Relaxed structures: Fe2Co3Al

Films of Fe2Co3Al with (110) faces were cut to different thicknesses. Each has the bulk's composition, and bare surfaces. The in-plane lattice was held at the bulk's, and all atoms relaxed.

The (110) surface of Fe2Co3Al (P4/mmm), 4.0 Å film, spin-polarized, relaxed in PBE (VASP):
12
Lattice="8.5285 0 0 0 4.0349 0 0 0 15.0175" pbc="T T F"
Al 0 2.017 6.303
Fe 2.816 2.017 6.504
Fe 5.713 2.017 6.504
Co 1.43 0 6.631
Co 4.264 0 6.64
Co 7.099 0 6.631
Co 1.43 2.017 8.387
Co 4.264 2.017 8.378
Co 7.099 2.017 8.387
Fe 2.816 0 8.514
Fe 5.713 0 8.514
Al 0 0 8.714

The (110) surface of Fe2Co3Al (P4/mmm), 6.1 Å film, spin-polarized, relaxed in PBE (VASP):
18
Lattice="8.5285 0 0 0 4.0349 0 0 0 17.0349" pbc="T T F"
Al 0 2.017 6.353
Fe 2.827 2.017 6.518
Fe 5.702 2.017 6.518
Co 1.452 0 6.577
Co 4.264 0 6.61
Co 7.076 0 6.577
Al 0 0 8.517
Fe 2.83 0 8.517
Fe 5.698 0 8.517
Co 1.472 2.017 8.517
Co 4.264 2.017 8.517
Co 7.056 2.017 8.517
Co 4.264 0 10.425
Co 1.452 0 10.457
Co 7.076 0 10.457
Fe 2.827 2.017 10.517
Fe 5.702 2.017 10.517
Al 0 2.017 10.682

The (110) surface of Fe2Co3Al (P4/mmm), 8.1 Å film, spin-polarized, relaxed in PBE (VASP):
24
Lattice="8.5285 0 0 0 4.0349 0 0 0 19.0524" pbc="T T F"
Al 0 2.017 6.356
Fe 2.827 2.017 6.504
Fe 5.701 2.017 6.504
Co 1.454 0 6.594
Co 4.264 0 6.62
Co 7.075 0 6.594
Al 0 0 8.53
Fe 2.835 0 8.508
Fe 5.693 0 8.508
Co 1.473 2.017 8.511
Co 4.264 2.017 8.5
Co 7.055 2.017 8.511
Co 1.473 0 10.541
Co 7.055 0 10.541
Al 0 2.017 10.522
Fe 2.835 2.017 10.544
Fe 5.693 2.017 10.544
Co 4.264 0 10.552
Co 4.264 2.017 12.433
Fe 2.827 0 12.548
Fe 5.701 0 12.548
Co 1.454 2.017 12.458
Co 7.075 2.017 12.458
Al 0 0 12.697
